Relaxed structures: Ge5Si11

One point defect at a time was put into Ge5Si11: Si vacancy (site 3 of 11); Ge vacancy (site 2 of 5); Ge vacancy (site 4 of 5). The perfect cell has 32 atoms. Its lattice was held, and the atoms relaxed.

Ge5Si11 (Cm), relaxed in r2SCAN:
{"group": "Cm", "cell": {"a": 25.521, "b": 3.897, "c": 6.74, "beta": 95.01}, "sites": [["Ge", "2a", 0.0633, 0, 0.6873], ["Ge", "2a", 0.1561, 0.5, 0.2193], ["Ge", "2a", 0.2816, 0, 0.0936], ["Ge", "2a", 0.4366, 0.5, 0.3122], ["Ge", "2a", 0.4374, 0, 0.8125], ["Si", "2a", 0.0312, 0, 0.3407], ["Si", "2a", 0.0318, 0.5, 0.8467], ["Si", "2a", 0.0614, 0.5, 0.1876], ["Si", "2a", 0.158, 0, 0.7187], ["Si", "2a", 0.1873, 0, 0.0595], ["Si", "2a", 0.1887, 0.5, 0.5661], ["Si", "2a", 0.2816, 0.5, 0.594], ["Si", "2a", 0.3124, 0, 0.4413], ["Si", "2a", 0.3129, 0.5, 0.9339], ["Si", "2a", 0.4049, 0, 0.469], ["Si", "2a", 0.4052, 0.5, 0.9675]]}

Ge5Si11 (Cm), relaxed in PBEsol:
{"group": "Cm", "cell": {"a": 25.483, "b": 3.894, "c": 6.729, "beta": 95.0}, "sites": [["Ge", "2a", 0.0634, 0, 0.6872], ["Ge", "2a", 0.1561, 0.5, 0.2195], ["Ge", "2a", 0.2816, 0, 0.0937], ["Ge", "2a", 0.4365, 0.5, 0.3122], ["Ge", "2a", 0.4375, 0, 0.8125], ["Si", "2a", 0.0311, 0, 0.3406], ["Si", "2a", 0.0319, 0.5, 0.8468], ["Si", "2a", 0.0613, 0.5, 0.1878], ["Si", "2a", 0.1581, 0, 0.7186], ["Si", "2a", 0.1873, 0, 0.0595], ["Si", "2a", 0.1887, 0.5, 0.5662], ["Si", "2a", 0.2816, 0.5, 0.5939], ["Si", "2a", 0.3124, 0, 0.4416], ["Si", "2a", 0.3129, 0.5, 0.9336], ["Si", "2a", 0.4048, 0, 0.4691], ["Si", "2a", 0.4052, 0.5, 0.9674]]}

A neutral Ge vacancy (site 2 of 5) in Ge5Si11 (Cm), 32-atom cell, relaxed in r2SCAN:
31
Lattice="-0.5911 3.8974 6.7135 0.5911 3.8974 -6.7135 -12.7603 -1.9487 -0.0045" pbc="T T T"
Ge -1.183 3.905 -4.621
Si -11.537 1.953 -4.506
Si -4.454 1.951 -3.744
Si -2.096 1.956 -3.561
Si -7.763 3.835 -2.874
Si -5.379 3.874 -2.715
Si -8.854 1.936 -1.89
Ge -1.404 1.973 -1.266
Ge -1.434 5.836 -1.268
Si -11.754 0.025 -1.028
Si -11.787 3.89 -1.026
Si -4.729 0.005 -0.455
Si -4.73 3.894 -0.449
Si -2.37 0.012 -0.239
Si -2.382 3.897 -0.224
Si -8.073 1.945 0.348
Si -8.01 5.844 0.406
Ge -5.659 1.947 0.602
Ge -5.616 5.847 0.629
Si -11.255 0.018 1.266
Si -11.269 3.88 1.264
Ge -8.875 0.003 1.494
Ge -8.883 3.888 1.486
Ge -1.807 3.893 2.098
Si -12.164 1.944 2.293
Si -5.112 1.945 2.96
Si -2.73 1.945 3.147
Si -8.353 3.945 3.832
Si -5.967 3.918 3.993
Ge -11.509 1.949 4.609
Si -9.126 1.942 4.823

A neutral Ge vacancy (site 2 of 5) in Ge5Si11 (Cm), 32-atom cell, relaxed in PBEsol:
31
Lattice="-0.5893 3.8935 6.7032 0.5893 3.8935 -6.7032 -12.7415 -1.9468 -0.0063" pbc="T T T"
Ge -1.171 3.914 -4.617
Si -11.503 1.958 -4.448
Si -4.447 1.946 -3.733
Si -2.086 1.966 -3.558
Si -7.809 3.758 -2.834
Si -5.411 3.846 -2.703
Si -8.992 1.855 -1.861
Ge -1.31 2.026 -1.288
Ge -1.426 5.845 -1.272
Si -11.591 0.188 -1.11
Si -11.755 3.863 -1.045
Si -4.683 0.017 -0.461
Si -4.72 3.885 -0.452
Si -2.306 0.06 -0.258
Si -2.369 3.902 -0.232
Si -8.089 1.914 0.349
Si -7.991 5.829 0.408
Ge -5.664 1.94 0.588
Ge -5.586 5.849 0.624
Si -11.246 0.014 1.233
Si -11.263 3.879 1.262
Ge -8.87 -0.021 1.518
Ge -8.87 3.87 1.489
Ge -1.809 3.891 2.094
Si -12.138 1.934 2.29
Si -5.15 1.931 2.957
Si -2.754 1.945 3.139
Si -8.365 3.918 3.842
Si -5.971 3.917 3.993
Ge -11.499 1.968 4.614
Si -9.114 1.902 4.819
